Relaxed structures: Zr2HfO6

In Zr2HfO6 at 6 GPa, every O atom was replaced by S or Se. Each began in the structure of Zr2HfO6, and the atoms and the lattice relaxed at 6 GPa within its symmetry.

Zr2HfS6 (I4/mmm), at 6 GPa, relaxed in r2SCAN (VASP):
{"group": "I4/mmm", "cell": {"a": 4.34, "c": 18.418}, "sites": [["Hf", "2a", 0, 0, 0], ["S", "4d", 0, 0.5, 0.25], ["S", "8g", 0, 0.5, 0.0824], ["Zr", "4e", 0, 0, 0.3336]]}

Zr2HfS6 (I4/mmm), at 6 GPa, relaxed in PBEsol (Quantum ESPRESSO):
{"group": "I4/mmm", "cell": {"a": 4.297, "c": 18.214}, "sites": [["Hf", "2a", 0, 0, 0], ["S", "4d", 0, 0.5, 0.25], ["S", "8g", 0, 0.5, 0.0825], ["Zr", "4e", 0, 0, 0.3334]]}

Zr2HfSe6 (I4/mmm), at 6 GPa, relaxed in r2SCAN (VASP):
{"group": "I4/mmm", "cell": {"a": 4.554, "c": 19.313}, "sites": [["Hf", "2a", 0, 0, 0], ["Se", "4d", 0, 0.5, 0.25], ["Se", "8g", 0, 0.5, 0.0823], ["Zr", "4e", 0, 0, 0.3336]]}

Zr2HfSe6 (I4/mmm), at 6 GPa, relaxed in PBEsol (Quantum ESPRESSO):
{"group": "I4/mmm", "cell": {"a": 4.51, "c": 19.106}, "sites": [["Hf", "2a", 0, 0, 0], ["Se", "4d", 0, 0.5, 0.25], ["Se", "8g", 0, 0.5, 0.0826], ["Zr", "4e", 0, 0, 0.3334]]}
